Relaxed structures from a DFT study of interstitial Ar in ZnInGaO4 (R3m)

They can include metastable forms and reference structures, such as a clean host or a free molecule. Learned potentials proposed many of the starting structures, and made any amorphous part.

A periodic cell (ArGa9In9O36Zn9), relaxed in r2SCAN:
64
Lattice="-4.966 -8.6013 0 4.966 -8.6013 0 -1.6553 -4.7785 8.5883" pbc="T T T"
Zn -0.158 -11.568 0.076
Zn 1.669 -8.417 0.074
Zn -1.497 -2.961 0.09
O -0.008 -15.286 0.568
O -1.746 -12.486 0.59
O 1.649 -12.52 0.605
O -3.319 -9.563 0.555
O -0.088 -9.504 0.588
O 3.39 -9.501 0.604
O -1.654 -6.678 0.556
O 1.665 -6.583 0.588
O 0.095 -3.877 0.586
O 3.339 -11.483 2.436
Ga -1.676 -12.44 2.547
Ga 1.663 -12.446 2.518
O -3.31 -11.462 2.522
O -0.015 -11.478 2.464
Ga -3.315 -9.56 2.524
Ga -0.019 -9.545 2.487
Ga 3.335 -9.55 2.517
O 1.657 -8.581 2.469
Ga -1.653 -6.681 2.524
Ga 1.66 -6.661 2.545
O -0.003 -5.735 2.519
O 0.026 -17.174 2.568
Ga 0.003 -15.291 2.552
O 1.645 -14.369 2.571
O -1.631 -14.348 2.562
O -1.681 -8.584 2.557
Ga 0.026 -3.835 2.56
O -1.655 -18.194 4.434
O 1.686 -12.405 4.435
O 0.015 -9.567 4.418
O -3.324 -15.275 4.464
O -4.966 -12.423 4.494
O -1.673 -12.42 4.465
O -3.317 -9.595 4.463
O -1.624 -6.663 4.463
O -0.004 -15.289 4.562
In 0.005 -17.241 5.508
In -1.684 -14.318 5.53
In 1.691 -14.32 5.508
In 3.309 -11.465 5.547
In 0.004 -11.429 5.478
In -1.619 -8.621 5.457
In 1.624 -8.624 5.472
In -3.304 -11.463 5.551
In 0.001 -5.739 5.552
O -1.839 -16.363 6.568
O -3.317 -13.373 6.609
O 0.011 -13.166 6.568
O -4.973 -10.513 6.607
O -1.645 -10.51 6.583
O 1.658 -10.513 6.581
O -3.118 -7.756 6.565
O 0.005 -7.653 6.581
O -1.658 -4.769 6.607
Ar 0.001 -15.298 7.631
Zn -1.664 -10.516 8.533
Zn 1.676 -10.524 8.527
Zn -0.002 -7.636 8.531
Zn -6.599 -13.355 8.57
Zn -3.353 -13.354 8.572
Zn -4.976 -10.543 8.57

A periodic cell (ArGa9In9O36Zn9, charge +2), relaxed in r2SCAN:
64
Lattice="-4.966 -8.6013 0 4.966 -8.6013 0 -1.6553 -4.7785 8.5883" pbc="T T T"
Zn 3.27 -11.487 0.004
Zn -0.234 -5.686 0.01
Zn -3.357 -11.336 0.1
Ar 3.557 -6.815 0.211
O -1.759 -12.479 0.53
O 1.607 -12.425 0.547
O 3.301 -9.58 0.538
O 1.493 -6.665 0.469
O -0.001 -3.814 0.545
O 0.434 -15.507 0.603
O -0.028 -9.646 0.557
O -3.223 -9.532 0.621
O -1.708 -6.727 0.577
O 0.004 -5.745 2.434
O 0.007 -17.225 2.516
O 1.67 -14.351 2.53
Ga -1.684 -12.49 2.5
Ga 1.644 -12.442 2.517
O -3.322 -11.476 2.495
O -0.034 -11.519 2.534
O 3.301 -11.489 2.465
Ga -0.015 -9.582 2.502
Ga 3.316 -9.576 2.512
O -1.65 -8.591 2.522
O 1.661 -8.581 2.462
O -1.606 -14.411 2.562
Ga -3.291 -9.561 2.592
Ga -1.65 -6.703 2.58
Ga 1.653 -6.68 2.565
Ga -0.009 -3.826 2.557
Ga 0.065 -15.335 2.683
O -1.615 -18.185 4.444
O -0.016 -9.545 4.419
O -3.335 -15.26 4.485
O -4.967 -12.455 4.482
O -1.699 -12.462 4.467
O 1.696 -12.469 4.459
O -3.29 -9.584 4.515
O -1.615 -6.685 4.515
O 0.035 -15.315 4.563
In -0.004 -11.514 5.356
In 1.69 -8.588 5.37
In -3.301 -11.493 5.541
In 3.314 -11.483 5.518
In -1.648 -8.599 5.525
In 0.009 -17.222 5.582
In -1.652 -14.346 5.574
In 1.677 -14.342 5.594
In 0.015 -5.742 5.59
O 1.58 -10.463 6.434
O -1.683 -16.275 6.583
O -3.305 -13.378 6.631
O 0.005 -13.355 6.598
O -4.959 -10.535 6.594
O -3.289 -7.667 6.634
O -1.637 -4.784 6.634
O -1.528 -10.481 6.653
O 0.038 -7.763 6.679
Zn 0.483 -9.745 7.831
Zn -1.748 -16.341 8.538
Zn -0.079 -13.523 8.531
Zn -4.869 -10.43 8.521
Zn -1.572 -5.085 8.54
Zn -3.268 -13.387 8.584

A periodic cell (ArGa9In9O36Zn9, charge +1, atomic moments summing to 0.9 μB), relaxed in r2SCAN:
64
Lattice="-4.966 -8.6013 0 4.966 -8.6013 0 -1.6553 -4.7785 8.5883" pbc="T T T"
Zn -1.676 -8.565 0.008
O -1.714 -12.403 0.548
O -0.037 -9.582 0.539
O 3.276 -9.605 0.535
O 1.419 -6.644 0.537
O -0.021 -3.81 0.545
O 1.585 -12.431 0.573
O -3.214 -9.667 0.603
O -1.652 -6.67 0.604
O 0.916 -15.679 0.853
O -1.555 -14.425 2.399
O -0.035 -17.275 2.544
Ga -1.661 -12.496 2.507
O -0.036 -11.485 2.524
O 3.285 -11.482 2.483
Ga 3.279 -9.577 2.515
Ga -0.047 -9.55 2.486
O -1.697 -8.58 2.479
O 1.64 -8.583 2.467
Ga 1.661 -6.663 2.489
Ga -0.021 -3.819 2.546
Ga 1.63 -12.408 2.553
O -3.318 -11.516 2.552
Ga -3.317 -9.592 2.561
Ga -1.652 -6.674 2.569
O -0.007 -5.708 2.583
Ga 0.097 -15.352 2.651
O 1.694 -14.277 2.678
O -3.276 -15.241 4.437
O -0.065 -9.525 4.403
O -1.683 -18.175 4.461
O -0.002 -15.311 4.538
O -1.683 -12.498 4.452
O -5.009 -12.397 4.492
O 1.652 -12.394 4.512
O -3.327 -9.57 4.49
O -1.654 -6.717 4.505
In -0.059 -11.466 5.419
In 1.628 -8.553 5.397
In -3.336 -11.486 5.51
In 3.273 -11.455 5.542
In -1.682 -8.599 5.545
In 0.006 -5.73 5.495
In -0.029 -17.218 5.553
In -1.659 -14.336 5.624
In 1.653 -14.34 5.558
O 1.491 -10.377 6.469
O -1.697 -16.262 6.592
O -3.34 -13.362 6.623
O -0.001 -13.345 6.609
O -5.017 -10.517 6.599
O -1.678 -10.515 6.575
O -3.336 -7.667 6.627
O -0.003 -7.657 6.59
O -1.627 -4.831 6.599
Zn 0.763 -10.011 8.206
Zn -1.712 -16.261 8.544
Ar 2.237 -11.786 8.462
Zn -1.834 -10.456 8.521
Zn -4.848 -10.409 8.503
Zn -0.054 -7.621 8.539
Zn -1.548 -5.242 8.506
Zn 1.582 -16.278 8.586
Zn -0.072 -13.392 8.571

A periodic cell (ArGa9In9O36Zn9, charge +2), relaxed in r2SCAN:
64
Lattice="-4.966 -8.6013 0 4.966 -8.6013 0 -1.6553 -4.7785 8.5883" pbc="T T T"
O -0.035 -15.341 0.461
O -1.63 -12.454 0.5
O 3.309 -9.57 0.483
Zn -1.643 -8.835 0.511
O 1.667 -6.706 0.532
O -1.605 -6.212 0.457
O 1.625 -12.333 0.552
O 0.078 -9.683 0.612
O -3.369 -9.65 0.591
O 0.04 -3.792 0.553
O 1.65 -14.333 2.316
Ga 0.049 -15.359 2.387
O -1.649 -8.562 2.439
Ga 1.667 -6.736 2.447
O -0.004 -17.25 2.456
Ga -1.661 -12.443 2.476
Ga 1.657 -12.433 2.504
O -3.28 -11.508 2.496
O 3.343 -11.514 2.505
Ga 3.32 -9.597 2.456
O 1.688 -8.627 2.469
Ga -1.709 -6.653 2.5
Ga 0.036 -3.819 2.508
O -1.603 -14.367 2.589
O -0.025 -11.531 2.642
Ga -3.359 -9.619 2.562
Ga 0.078 -9.62 2.56
O -0.035 -5.753 2.597
O 0.222 -15.399 4.329
O -1.649 -18.202 4.413
O -3.309 -15.316 4.387
O 1.693 -12.518 4.447
O 0 -9.549 4.439
O -1.837 -6.786 4.386
O -1.779 -12.461 4.532
O -4.843 -12.436 4.525
O -3.281 -9.588 4.457
In -1.442 -14.461 5.052
In -0.174 -5.843 5.108
In 0.012 -11.52 5.44
In 0.012 -17.237 5.478
In 3.318 -11.502 5.502
In -1.652 -8.618 5.542
In 1.675 -8.644 5.496
In 1.658 -14.368 5.653
In -3.298 -11.38 5.662
O -1.612 -16.232 6.459
O -0.072 -13.448 6.518
O 1.644 -10.556 6.538
O -1.555 -10.489 6.539
O -0.007 -7.63 6.498
O -1.563 -4.851 6.519
O -5.025 -10.476 6.574
O -3.312 -7.705 6.602
Ar -3.271 -14.127 6.828
O -3.264 -12.058 8.01
Zn -1.639 -16.286 8.428
Zn -0.175 -18.963 8.521
Zn -0.016 -13.426 8.497
Zn 1.653 -10.535 8.478
Zn -1.44 -10.37 8.452
Zn 0.01 -7.675 8.484
Zn -1.634 -4.841 8.492
Zn -3.301 -7.669 8.56

A periodic cell (ArGa9In9O36Zn9, charge +2), relaxed in r2SCAN:
64
Lattice="-4.966 -8.6013 0 4.966 -8.6013 0 -1.6553 -4.7785 8.5883" pbc="T T T"
Zn 3.256 -11.501 0.059
Zn -0.061 -5.793 0.219
O -0.059 -15.364 0.523
O -1.716 -12.453 0.571
O 1.595 -12.469 0.552
O -3.329 -9.648 0.621
O 0.028 -9.624 0.648
O 3.259 -9.585 0.573
Zn -1.621 -8.629 0.615
O 1.619 -6.748 0.628
O -0.006 -3.858 0.598
O -1.76 -6.709 0.677
O -0.036 -17.269 2.492
Ga -0.021 -15.37 2.473
O 1.555 -14.343 2.491
Ga -1.681 -12.474 2.5
Ga 1.612 -12.468 2.534
O 3.268 -11.515 2.51
Ga 1.638 -6.749 2.545
Ga -0.057 -3.861 2.506
O -1.66 -14.395 2.601
O -0.034 -11.532 2.586
Ga -3.378 -9.612 2.557
Ga 0.036 -9.637 2.629
Ga 3.279 -9.602 2.557
O -1.672 -8.672 2.599
O 1.646 -8.637 2.624
Ga -1.794 -6.699 2.569
O -0.074 -5.803 2.636
O -3.358 -11.52 2.692
O 0.108 -15.449 4.439
O -1.891 -6.809 4.445
O -1.66 -18.216 4.513
O -3.332 -15.266 4.512
O -1.686 -12.486 4.491
O 1.671 -12.514 4.504
O -0.028 -9.606 4.531
O -3.318 -9.496 4.496
O -0.071 -3.922 4.485
In -3.426 -11.422 5.188
In -0.226 -5.898 5.194
In -1.499 -14.462 5.258
In 0.041 -11.552 5.516
In 3.264 -11.529 5.625
In 1.643 -8.652 5.574
In -1.695 -8.616 5.586
In -0.044 -17.264 5.652
In 1.61 -14.397 5.674
O -0.03 -7.621 6.546
O -1.704 -16.203 6.595
O -0.078 -13.452 6.593
O -4.989 -10.605 6.583
O 1.643 -10.556 6.638
O -1.617 -4.897 6.595
O -3.34 -7.722 6.683
O -1.227 -10.319 6.802
Ar -3.457 -13.659 6.94
O -2.23 -11.418 6.923
Zn -0.046 -7.693 8.512
Zn -0.072 -19.151 8.553
Zn -1.684 -16.283 8.573
Zn -0.033 -13.418 8.568
Zn 1.595 -10.56 8.586
Zn -1.687 -4.865 8.583

A periodic cell (ArGa9In9O36Zn9, charge +1, atomic moments summing to 0.9 μB), relaxed in r2SCAN:
64
Lattice="-4.966 -8.6013 0 4.966 -8.6013 0 -1.6553 -4.7785 8.5883" pbc="T T T"
Zn 0.015 -17.169 0.006
Zn -1.616 -14.312 0.002
O 0.003 -15.249 0.545
O -1.596 -12.386 0.532
O 1.639 -12.235 0.507
O -3.403 -9.699 0.494
O 3.306 -9.504 0.515
O 1.698 -6.634 0.545
O 0.058 -3.74 0.537
O -0.048 -9.429 0.587
O -2.535 -7.692 1.468
O 1.712 -8.515 2.438
O -0.075 -5.738 2.422
O -0.006 -17.127 2.468
Ga 0.058 -15.215 2.519
O -1.644 -14.286 2.488
O 1.662 -14.166 2.465
Ga -1.635 -12.374 2.518
Ga 1.69 -12.323 2.515
O -3.281 -11.43 2.534
O 0.028 -11.423 2.496
O 3.352 -11.408 2.472
Ga -3.291 -9.462 2.454
Ga 0.131 -9.537 2.538
Ga 3.348 -9.491 2.497
Ga 1.642 -6.618 2.534
Ga 0.025 -3.792 2.504
Ga -1.715 -6.613 2.745
O -1.489 -8.714 2.923
O -1.651 -18.09 4.443
O -4.949 -12.422 4.45
O -3.365 -9.511 4.438
O -3.322 -15.201 4.473
O 0.049 -15.199 4.464
O -1.627 -12.381 4.46
O 1.701 -12.385 4.477
O 0.18 -9.546 4.479
O -1.664 -6.569 4.579
In -3.305 -11.403 5.434
In -1.622 -8.564 5.379
In 0.016 -17.117 5.471
In -1.64 -14.259 5.506
In 0.066 -11.44 5.467
In 3.32 -11.417 5.475
In 1.705 -8.539 5.547
In 1.658 -14.265 5.65
In 0.017 -5.666 5.613
O -5.024 -10.425 6.53
O -1.553 -10.425 6.453
O -1.634 -16.154 6.592
O -3.295 -13.267 6.632
O -0.014 -13.307 6.622
O 1.688 -10.457 6.635
O -3.274 -7.633 6.577
O 0.013 -7.633 6.561
O -1.629 -4.683 6.634
Zn -0.949 -10.09 8.233
Zn -0.572 -18.686 8.361
Zn -4.89 -16.26 8.507
Zn -3.42 -13.536 8.535
Ar -3.204 -10.755 8.531
Zn -3.258 -7.569 8.533
Zn -1.674 -16.072 8.555
Zn -0.001 -13.325 8.584

A periodic cell (ArGa9In9O36Zn9), relaxed in r2SCAN:
64
Lattice="-4.966 -8.6013 0 4.966 -8.6013 0 -1.6553 -4.7785 8.5883" pbc="T T T"
Zn -3.434 -11.143 0.036
Zn -1.584 -8.613 0.036
Zn -1.69 -2.936 0.014
O -0.029 -15.337 0.522
O -1.657 -6.678 0.537
O -0.005 -3.801 0.534
O 1.584 -12.433 0.562
O 3.338 -9.608 0.56
O 0.088 -9.516 0.587
O -3.325 -9.332 0.626
O 1.604 -6.95 0.558
O -1.621 -11.373 0.96
O 1.637 -14.401 2.428
O -1.678 -14.217 2.409
O 0.029 -5.754 2.447
O -0.024 -17.175 2.549
Ga -0.063 -15.26 2.505
Ga 1.67 -12.487 2.519
O 3.308 -11.497 2.504
Ga 0.025 -9.567 2.521
Ga 3.331 -9.579 2.541
O -1.619 -8.602 2.503
Ga -1.641 -6.711 2.515
Ga 1.694 -6.71 2.502
Ga -0.011 -3.845 2.513
Ga -1.69 -12.275 2.571
O -3.452 -11.398 2.64
Ga -3.302 -9.508 2.577
O 1.702 -8.633 2.618
O 0.116 -11.459 2.815
O 1.762 -12.588 4.433
O -1.606 -18.193 4.482
O -3.273 -15.284 4.457
O -0.039 -15.284 4.464
O -4.932 -12.501 4.486
O -1.713 -12.444 4.484
O -3.277 -9.517 4.524
O -0.012 -9.479 4.507
O -1.637 -6.705 4.464
In 0.025 -11.504 5.295
In 3.38 -11.536 5.426
In 0.001 -17.214 5.537
In 1.67 -14.391 5.522
In 1.675 -8.621 5.471
In 0.028 -5.75 5.536
In -1.662 -14.339 5.558
In -3.296 -11.467 5.576
In -1.634 -8.597 5.612
O 1.707 -10.727 6.388
O -1.677 -16.284 6.607
O -3.289 -13.396 6.646
O 0.038 -13.373 6.553
O -4.962 -10.535 6.605
O -1.593 -10.547 6.596
O -3.334 -7.65 6.634
O 0.011 -7.57 6.631
O -1.663 -4.806 6.62
Zn 1.645 -11.562 8.141
Ar 0.818 -9.46 8.345
Zn 0.018 -13.574 8.488
Zn -0.022 -19.147 8.573
Zn -1.661 -16.197 8.555
Zn -1.65 -10.579 8.567
Zn -1.648 -4.845 8.563

A periodic cell (ArGa9In9O36Zn9), relaxed in r2SCAN:
64
Lattice="-4.966 -8.6013 0 4.966 -8.6013 0 -1.6553 -4.7785 8.5883" pbc="T T T"
Zn 0.028 -17.15 0.022
Zn -1.66 -14.286 0.011
Zn 1.641 -8.555 0.013
O -0.092 -15.237 0.546
O -1.597 -12.372 0.533
O 1.649 -12.251 0.503
O -3.419 -9.724 0.455
O 3.301 -9.51 0.512
O 1.662 -6.631 0.536
O 0.063 -3.734 0.539
O -0.069 -9.418 0.609
O -2.684 -7.635 1.358
Ga -3.231 -9.359 2.4
O 1.717 -8.514 2.429
O -0.093 -5.751 2.428
O -0.022 -17.124 2.464
Ga 0.055 -15.218 2.503
O -1.669 -14.273 2.502
O 1.635 -14.154 2.495
Ga -1.644 -12.359 2.524
Ga 1.695 -12.327 2.524
O -3.275 -11.404 2.534
O 0.032 -11.429 2.486
O 3.354 -11.409 2.48
Ga 3.353 -9.493 2.503
Ga 1.623 -6.617 2.534
Ga 0.035 -3.792 2.504
Ga 0.121 -9.534 2.582
Ga -1.752 -6.727 2.672
O -1.46 -8.725 3.033
O -4.94 -12.424 4.45
O -3.4 -9.514 4.435
O -1.63 -18.097 4.455
O -3.317 -15.212 4.481
O 0.034 -15.205 4.468
O -1.615 -12.378 4.469
O 1.717 -12.383 4.491
O 0.3 -9.606 4.503
O -1.666 -6.552 4.539
In -1.588 -8.581 5.286
In -3.302 -11.395 5.425
In 0.026 -17.121 5.488
In -1.64 -14.26 5.511
In 0.087 -11.453 5.49
In 3.334 -11.42 5.492
In 1.673 -14.28 5.622
In 1.735 -8.549 5.572
In 0.009 -5.677 5.6
O -1.54 -10.411 6.425
O 0.012 -7.651 6.539
O -1.623 -16.149 6.615
O -3.293 -13.267 6.628
O -0.001 -13.322 6.629
O -5.019 -10.436 6.561
O -3.248 -7.642 6.562
O -1.625 -4.692 6.637
O 1.712 -10.47 6.658
Zn -0.947 -10.066 8.205
Zn -0.553 -18.749 8.42
Zn -4.888 -16.267 8.487
Ar -3.168 -10.709 8.516
Zn -3.252 -7.565 8.517
Zn -1.663 -16.063 8.587
Zn -3.45 -13.475 8.56

A periodic cell (ArGa9In9O36Zn9, charge +2), relaxed in r2SCAN:
64
Lattice="-4.966 -8.6013 0 4.966 -8.6013 0 -1.6553 -4.7785 8.5883" pbc="T T T"
O -1.627 -12.388 0.534
O 1.629 -12.261 0.514
O 3.313 -9.475 0.519
O 0.021 -3.668 0.517
O -0.022 -15.235 0.554
O -3.338 -9.528 0.569
O 0.045 -9.546 0.584
O 1.696 -6.63 0.55
O -1.645 -7.795 1.665
O 1.688 -14.217 2.375
O -0.005 -5.613 2.398
O 0.007 -17.124 2.486
Ga 0.035 -15.211 2.518
O -1.645 -14.293 2.525
Ga -1.643 -12.394 2.517
Ga 1.669 -12.337 2.496
O -3.299 -11.46 2.486
O 0.015 -11.461 2.546
O 3.319 -11.392 2.48
Ga -3.41 -9.591 2.525
Ga 0.128 -9.588 2.535
Ga 3.313 -9.468 2.479
O 1.669 -8.511 2.454
Ga 1.644 -6.612 2.527
Ga 0.006 -3.729 2.504
O -1.644 -8.849 2.694
Ga -1.645 -6.336 2.805
O -1.67 -18.077 4.416
O 0.074 -15.192 4.445
O -3.355 -15.201 4.461
O -4.958 -12.396 4.456
O -1.667 -12.362 4.458
O 1.692 -12.427 4.453
O -3.327 -9.528 4.462
O 0.059 -9.498 4.459
O -1.648 -6.615 4.576
In -0.003 -17.111 5.449
In 3.302 -11.411 5.444
In -1.64 -14.267 5.462
In -3.31 -11.409 5.494
In 0.035 -11.434 5.452
In -1.642 -8.556 5.51
In 1.667 -8.532 5.519
In 0.023 -5.654 5.624
In 1.644 -14.263 5.674
O -5.044 -10.412 6.509
O -1.569 -10.437 6.522
O -1.654 -16.16 6.553
O -3.281 -13.289 6.623
O -0.033 -13.301 6.602
O 1.669 -10.456 6.583
O -3.311 -7.623 6.582
O 0.015 -7.597 6.609
O -1.636 -4.685 6.621
Zn -0.611 -18.682 8.32
Zn -1.033 -10.084 8.332
Zn -1.684 -16.146 8.502
Zn 1.656 -16.145 8.534
Zn -3.29 -13.667 8.486
Ar -3.306 -10.887 8.543
Zn 1.666 -10.482 8.535
Zn -1.652 -21.913 8.572
Zn -4.913 -16.161 8.562
Zn -0.008 -13.311 8.56

A periodic cell (ArGa9In9O36Zn9), relaxed in r2SCAN:
64
Lattice="-4.966 -8.6013 0 4.966 -8.6013 0 -1.6553 -4.7785 8.5883" pbc="T T T"
Zn 0.002 -11.367 0.032
Zn 3.055 -5.888 0.101
O -1.747 -12.418 0.575
O 1.835 -12.301 0.588
O -3.328 -9.591 0.564
O 3.312 -9.604 0.601
O -0.007 -9.529 0.569
O -1.564 -6.761 0.557
O 1.504 -6.838 0.627
O 0.004 -3.878 0.566
O -0.414 -15.633 0.737
O 1.618 -14.388 2.399
O 0.013 -11.513 2.441
Ga -0.065 -15.369 2.516
O -1.75 -14.348 2.537
Ga -1.674 -12.457 2.496
Ga 1.688 -12.469 2.513
Ga -3.292 -9.594 2.521
Ga 0.004 -9.586 2.535
O -1.647 -8.624 2.471
Ga -1.685 -6.723 2.528
Ga 0 -3.872 2.546
O -3.331 -11.503 2.58
O 3.35 -11.502 2.613
Ga 3.322 -9.613 2.562
O 1.678 -8.674 2.56
Ga 1.607 -6.761 2.58
O -0.029 -5.771 2.551
O 0.009 -17.325 2.723
O -0.002 -15.298 4.444
O -1.601 -12.492 4.445
O 1.653 -12.501 4.445
O -3.197 -9.584 4.446
O -3.337 -15.37 4.502
O -4.96 -12.503 4.49
O -0.007 -9.603 4.46
O -1.68 -6.727 4.469
O -1.691 -18.228 4.57
In 0.043 -17.24 5.408
In -3.235 -11.544 5.422
In -1.66 -14.386 5.545
In 1.647 -14.38 5.536
In -0.008 -11.538 5.514
In 3.315 -11.544 5.511
In -1.636 -8.647 5.545
In -0.002 -5.785 5.542
In 1.631 -8.662 5.592
O -4.704 -10.563 6.48
O -1.641 -16.218 6.593
O -3.305 -13.428 6.59
O 0.008 -13.445 6.608
O -1.639 -10.559 6.6
O 1.508 -10.632 6.604
O -3.309 -7.69 6.582
O -0.022 -7.679 6.616
O -1.658 -4.815 6.592
Ar -1.527 -18.451 7.903
Zn -4.274 -10.21 8.381
Zn -3.331 -13.42 8.546
Zn -1.588 -10.544 8.538
Zn -3.19 -7.577 8.528
Zn -1.663 -4.866 8.543
Zn 0.025 -13.467 8.563
Zn -0.027 -7.662 8.575

A periodic cell (ArGa25In25O100Zn25), relaxed in r2SCAN:
176
Lattice="-8.2766 -4.7785 8.5883 0 9.557 8.5883 -8.2766 4.7785 -8.5883" pbc="T T T"
Ga -9.914 3.834 -6.066
Ga -6.613 3.827 -6.065
Ga -8.269 6.695 -6.064
O -8.246 4.796 -6.048
O -9.942 3.818 -4.13
O -6.617 3.827 -4.114
O -8.273 6.696 -4.114
In -3.312 1.985 -3.107
In -8.276 4.781 -3.06
In -8.214 10.477 -3.105
In -13.242 1.913 -3.047
In -9.936 1.913 -3.042
In -6.624 1.923 -3.036
In -11.589 4.777 -3.046
In -4.976 4.797 -3.038
In -9.924 7.641 -3.035
In -6.612 7.631 -3.038
O -11.591 2.868 -1.989
O -8.288 2.875 -1.989
O -4.983 2.906 -1.989
O -9.933 5.723 -1.989
O -6.628 5.732 -1.976
O -8.252 8.569 -1.988
Zn -16.521 0.021 -0.01
Zn -6.656 0.019 -0.009
Zn -11.589 2.867 -0.02
Zn -8.284 2.871 -0.02
Zn -4.995 2.906 -0.028
Zn -9.934 5.727 -0.021
Zn -6.624 5.733 -0.013
Zn -11.59 8.563 -0.009
Zn -8.258 8.558 -0.028
Zn -3.309 0.196 0.072
Zn -9.766 11.373 0.081
O -13.241 1.913 0.545
O -9.936 1.913 0.544
O -6.629 1.929 0.549
O -11.589 4.776 0.545
O -8.277 4.78 0.546
O -9.922 7.632 0.548
O -3.312 2.041 0.578
O -4.965 4.803 0.563
O -6.601 7.636 0.563
O -8.165 10.448 0.576
Ga -8.285 -0.952 2.524
Ga -11.587 -0.945 2.51
Ga -4.985 -0.944 2.518
O -13.239 0.007 2.499
O -9.935 0.007 2.497
O -6.652 0.018 2.539
O -3.311 0.028 2.467
Ga -13.24 1.913 2.518
Ga -9.934 1.912 2.518
Ga -6.629 1.916 2.525
Ga -3.311 1.941 2.548
O -14.89 2.867 2.499
O -11.587 2.867 2.501
O -8.284 2.867 2.498
O -4.979 2.868 2.508
O -1.643 2.868 2.508
Ga -14.889 4.774 2.511
Ga -11.587 4.776 2.518
Ga -8.286 4.774 2.511
Ga -4.968 4.778 2.524
Ga -1.653 4.778 2.524
O -13.238 5.728 2.498
O -9.936 5.727 2.499
O -6.632 5.728 2.526
O -3.311 5.747 2.536
Ga -13.244 7.637 2.524
Ga -9.932 7.636 2.524
Ga -6.623 7.644 2.523
Ga -3.311 7.646 2.538
O -11.587 8.566 2.539
O -8.283 8.589 2.507
O -4.956 8.595 2.534
Ga -11.587 10.492 2.521
Ga -8.251 10.498 2.547
Ga -4.965 10.515 2.524
O -9.907 11.456 2.452
O -6.614 11.479 2.509
O -8.285 -0.953 4.474
O -4.96 -0.959 4.456
O -11.588 -0.91 4.461
O -13.239 1.915 4.47
O -9.938 1.914 4.47
O -6.628 1.916 4.475
O -3.312 1.912 4.482
O -4.968 4.749 4.458
O -1.655 4.749 4.457
O -14.86 4.758 4.461
O -11.589 4.774 4.47
O -8.316 4.757 4.462
O -13.246 7.639 4.473
O -9.933 7.64 4.474
O -3.313 7.647 4.544
O -6.649 7.662 4.457
O -11.588 10.524 4.457
O -8.281 10.515 4.48
O -4.993 10.529 4.457
In -6.625 0.002 5.53
In -11.588 2.868 5.547
In -6.685 5.699 5.483
In -3.311 5.695 5.515
In -11.59 8.599 5.528
In -5.003 8.623 5.518
In -1.62 8.622 5.515
In -8.277 -2.856 5.553
In -9.925 0.018 5.551
In -8.289 2.851 5.551
In -4.976 2.862 5.554
In -13.224 5.734 5.551
In -9.954 5.733 5.551
In -14.889 8.598 5.553
In -8.288 8.598 5.553
O -9.916 -1.873 6.601
O -6.613 -1.905 6.6
O -4.969 0.944 6.601
O -11.588 0.963 6.611
O -8.272 0.952 6.614
O -13.237 3.82 6.612
O -9.94 3.82 6.612
O -6.648 3.791 6.601
O -3.312 3.817 6.607
O -5.164 6.578 6.565
O -1.456 6.576 6.565
O -14.857 6.687 6.6
O -11.59 6.698 6.613
O -8.32 6.686 6.6
O -13.233 9.564 6.599
O -9.946 9.562 6.6
O -6.631 9.563 6.606
O -3.312 9.787 6.564
Ar -3.306 7.648 7.603
Zn -9.906 -1.872 8.561
Zn -6.615 -1.908 8.567
Zn -4.966 0.949 8.568
Zn -11.587 0.966 8.576
Zn -8.275 0.955 8.576
Zn -13.235 3.819 8.576
Zn -9.941 3.819 8.576
Zn -6.644 3.781 8.561
Zn -14.851 6.695 8.56
Zn -11.588 6.692 8.576
Zn -8.325 6.694 8.56
Zn -13.238 9.562 8.567
Zn -9.939 9.56 8.568
Zn -5.131 6.595 8.661
O -8.271 -2.848 9.137
O -6.623 0.001 9.135
O -4.98 2.853 9.137
O -14.881 8.599 9.136
O -11.589 8.601 9.134
O -8.296 8.598 9.137
O -9.934 0.024 9.152
O -11.588 2.868 9.155
O -8.3 2.857 9.152
O -3.313 5.645 9.19
O -13.224 5.723 9.151
O -9.953 5.721 9.153
O -6.731 5.672 9.164
O -5.042 8.649 9.189
O -1.582 8.653 9.191
O -8.265 0.95 11.112
Ga -8.275 2.866 11.112
O -9.942 3.817 11.123
O -6.616 3.812 11.094
Ga -9.932 5.736 11.112
Ga -6.645 5.721 11.133
O -11.587 6.702 11.113
O -8.283 6.7 11.095
O -4.988 6.677 11.051
O -8.25 2.882 13.044
O -9.907 5.751 13.045
O -6.621 5.736 13.068
O -8.271 4.783 15.194
